Trigonal SnC3Si from first principles

This crystal was built from SnGe3Si (R3m; itself made from Ge by substitution) by replacing Ge by C.

LDA: plane-wave DFT (VASP), gave the structure
PET-MAD-S 1.6: machine-learned potential, relaxed for itself

Computing times, on virtual CPUs of a shared server
Method | k-points | One run
LDA (VASP) | 9×9×9 | 4.2 min on 1 CPU
PET-MAD-S 1.6 | n/a | under 1 s on 1 CPU
One run is the wall time to compute the 10-atom cell from scratch, at fixed geometry with those k-points, plus any analysis of its bands, orbitals and charges, which differs between methods.

A machine-learned potential finds that this structure, once disturbed, distorts and gains at least 170 meV per atom. The formation energy's elemental references include diamond-cubic C.

Property | Method and value
Band gap (eV) | LDA gives 0.33
Formation energy (eV/atom) | LDA gives 0.776, PET-MAD-S 1.6 gives 0.731
Volume per atom (Å³) | LDA gives 11.51, PET-MAD-S 1.6 gives 11.81
Bulk modulus (GPa) | PET-MAD-S 1.6 gives 187
Harmonic-mean electron mass (m_e) | LDA gives 0.208
Harmonic-mean hole mass (m_e) | LDA gives 0.39

In LDA the gap is direct; the valence edge is mainly C p; the conduction edge is mainly C s and C p.

At 0 K, PET-MAD-S 1.6 finds it unstable, with imaginary vibration in a supercell of 40 atoms (down to 187i cm⁻¹). In LDA it is unstable against its elements.

The crystal is trigonal, R3m (No. 160, hexagonal axes), with a = 3.190 Å, c = 39.168 Å. Its sites are Si 3a (0, 0, 0.4083), 3a (0, 0, 0.1912); C 3a (0, 0, 0.3616), 3a (0, 0, 0.7580), 3a (0, 0, 0.7965), 3a (0, 0, 0.1438), 3a (0, 0, 0.5393), 3a (0, 0, 0.9513); Sn 3a (0, 0, 0.0052), 3a (0, 0, 0.5948). Si has 4 C at 1.83 to 1.95 Å; Sn has 4 C at 2.05 to 2.18 Å.